Relaxed structures: V3Mn

Films of V3Mn with (010) faces were cut to different thicknesses. Each has the bulk's composition, and bare surfaces. Indices refer to the conventional cell of the ordered crystal (Cmmm). On the cubic axes of the simpler crystal in which V and Mn aren't told apart, (010) is of the type {110}. The in-plane lattice was held at the bulk's, and all atoms relaxed.

The (010) surface of V3Mn (Cmmm), 4.2 Å film, relaxed in PBE (VASP) (doubtful):
8
Lattice="8.1439 0 0 0 2.9275 0 0 0 15.1202" pbc="T T F"
V 2.14 1.464 6.522
V 6.004 1.464 6.522
V 0 0 6.624
Mn 4.072 0 6.658
V 0 1.464 8.496
Mn 4.072 1.464 8.462
V 2.14 0 8.599
V 6.004 0 8.599

The (010) surface of V3Mn (Cmmm), 6.4 Å film, relaxed in PBE (VASP) (doubtful):
12
Lattice="8.1439 0 0 0 2.9275 0 0 0 17.2405" pbc="T T F"
V 2.178 1.464 6.508
V 5.966 1.464 6.508
V 0 0 6.559
Mn 4.072 0 6.669
V 2.101 0 8.62
V 6.043 0 8.62
V 0 1.464 8.62
Mn 4.072 1.464 8.62
Mn 4.072 0 10.572
V 0 0 10.681
V 2.178 1.464 10.732
V 5.966 1.464 10.732

The (010) surface of V3Mn (Cmmm), 8.5 Å film, relaxed in PBE (VASP) (doubtful):
16
Lattice="8.1439 0 0 0 2.9275 0 0 0 19.3607" pbc="T T F"
V 2.164 1.464 6.512
V 5.98 1.464 6.512
V 0 0 6.554
Mn 4.072 0 6.692
V 2.108 0 8.63
V 6.036 0 8.63
V 0 1.464 8.601
Mn 4.072 1.464 8.621
Mn 4.072 0 10.74
V 2.108 1.464 10.731
V 6.036 1.464 10.731
V 0 0 10.76
Mn 4.072 1.464 12.669
V 2.164 0 12.849
V 5.98 0 12.849
V 0 1.464 12.807
